Crystal record: CsMnO2 (Cmce)

The starting structure is that of CsCoO2 (Cmce), with Co replaced by Mn.

Method
VASP relaxed the atoms and the lattice in PBE+U, with PBE PAW potentials (O, Mn_pv, Cs_sv), a 520 eV cutoff, Gaussian smearing of 0.05 eV, U = 3.9 eV on Mn d and 4×4×3 k-points along the computed cell's own vectors. r2SCAN was run once at that geometry, with no U, from the same starting spins. The spins are collinear and spin–orbit coupling is left out, so no moment has an orbital part. An atom's moment is the part within a sphere round it, so the atoms' moments needn't add up to the cell's. In a test, such moments on V to Ni lay typically 0.2 to 0.4 μB from measured ordered moments. In a test, a search of spin orders like the one below ended with antiparallel spins for three in four known antiferromagnets, and with parallel ones for seven in eight ferromagnets.

Computing times, on virtual CPUs of a shared server
Method | k-points | Work | Runs | Total CPU time
PBE+U (VASP) | 4×4×3 | 1 cell of 16 atoms, relaxed | 8 | 2.4 h
r2SCAN (VASP) | 4×4×3 | 1 cell of 16 atoms, fixed geometry | 1 | 40 min
A total includes any relaxation, mostly from another method's geometry, and further runs for band edges, spin states, other properties or references, whose cells and meshes can differ.

A machine-learned potential finds that the relaxed structure, once disturbed, distorts and gains about 29 meV per atom or more. In a metal, r2SCAN tends to overstate moments. The PBE+U formation energy is against the pure elements, each relaxed by the same method but with no U on Mn. It includes the fitted corrections of Wang et al. (2021) that the Materials Project uses: −0.687 eV for each O and −1.668 eV for each Mn. In a test on known compounds, such values lay typically 0.05 eV per atom from measured enthalpies, and over 0.18 in one case of ten. It doesn't show whether the crystal is stable against other compounds.

Structure
The crystal is orthorhombic (Cmce). Its 16-atom cell in JSON:
{"lattice_angstrom": [[3.0556, -6.5462, 0.0], [3.0556, 6.5462, 0.0], [0.0, 0.0, 8.3937]], "species": ["O", "O", "O", "O", "O", "O", "O", "O", "Mn", "Mn", "Mn", "Mn", "Cs", "Cs", "Cs", "Cs"], "fractional": [[0.9077, 0.0923, 0.9204], [0.0923, 0.9077, 0.0796], [0.5923, 0.4077, 0.4204], [0.4077, 0.5923, 0.5796], [0.3583, 0.1417, 0.75], [0.1417, 0.3583, 0.25], [0.6417, 0.8583, 0.25], [0.8583, 0.6417, 0.75], [0.5557, 0.4443, 0.6408], [0.4443, 0.5557, 0.3592], [0.9443, 0.0557, 0.1408], [0.0557, 0.9443, 0.8592], [0.8321, 0.1679, 0.5739], [0.1679, 0.8321, 0.4261], [0.6679, 0.3321, 0.0739], [0.3321, 0.6679, 0.9261]]}

Spin moments in μB, in the same order of atoms:
PBE+U: −0.07 −0.07 −0.07 −0.07 −0.08 −0.08 −0.08 −0.08 3.98 3.98 3.98 3.98 0.00 0.00 0.00 0.00
r2SCAN: 0.04 0.04 0.04 0.04 0.01 0.01 0.01 0.01 3.73 3.73 3.73 3.73 0.00 0.00 0.00 0.00

Results
Property | Method and value
Net spin moment of the 16-atom cell | PBE+U gives 16.00 μB, r2SCAN gives 16.00 μB
Formation energy | PBE+U gives −1.785 eV/atom
Volume | PBE+U gives 20.99 Å³ per atom

In PBE+U the state given has parallel spins, and no gap or one of under 0.1 eV. Its spins started with sizes of 5 μB on Mn. The crystal was first relaxed from a start with parallel spins, and two other patterns of signs were then tried at that geometry. The first state is the one given. The nearest other had antiparallel spins that cancel, and lay 152 meV per atom of Mn above it. An order that wasn't tried may lie lower. The relaxation kept the symmetry of the atoms and their starting spins. Any distortions of under 0.02 Å were then averaged out.